Crystal record: Mg3ZnCd6In6 (P1)

This crystal was modelled from Mg2Cd3In3 (Cm; itself made from MgIn3 by substitution) by replacing 25% of the Mg by Zn in an ordered pattern.

How was it computed?
The DFT code relaxed the cell in PBEsol, with the DFT code's soft PAW datasets, plane waves to 420 eV, Gaussian smearing of 0.1 eV. A copy was also relaxed with the machine-learned potential PET-OMat-S.

Computing times, on virtual CPUs of a shared Intel Xeon (Granite Rapids) server
Method | k-points | One run
PBEsol | 8×6×6 | 2.7 min on 16 CPUs
PET-OMat-S | n/a | under 1 s on 1 CPU
One run is the wall time to compute the 16-atom cell from scratch, at fixed geometry with those k-points, plus any analysis of its bands, orbitals and charges, which differs between methods.

The density of states is a broadened average over interpolated bands, and can be 20% or more from the value at the Fermi level itself. The k-mesh alone changes the proportions of a cell here by 19.7%, so axial ratios and single lattice constants are uncertain by about that much.

Where are the atoms?
The crystal is triclinic (P1). Its primitive cell in extended XYZ format, in Å:
16
Lattice="5.062 -2.2439 -0.0074 1.151 2.1832 7.9007 -4.9895 -6.5646 0.0172" pbc="T T T"
Zn 5.055 -2.244 0.026
Mg 0.023 -4.405 0.022
Mg 3.125 -2.234 3.953
Mg -1.889 -4.398 3.916
Cd 4.172 -2.226 6.935
Cd -0.874 -4.402 6.97
Cd -2.982 -4.394 1.004
Cd 2.067 -2.224 0.978
Cd 1.107 -0.015 2.901
Cd 1.13 -4.411 2.931
In 2.121 0.031 5.995
In 2.16 -4.473 6.002
In 0.152 -6.614 4.971
In 0.126 -2.214 4.932
In -0.894 -6.652 1.926
In -0.935 -2.149 1.908

What does the calculation predict?
Formation energy (eV/atom): PBEsol gives −0.019, PET-OMat-S gives −0.011
Volume per atom (Å³): PBEsol gives 21.95, PET-OMat-S gives 23.78
Density of states within 0.4 eV of E_F (states/eV per atom): PBEsol gives 0.37

It has no band gap in PBEsol.

What is known of its stability?
At 0 K, PET-OMat-S finds a vibration that is very soft or unstable.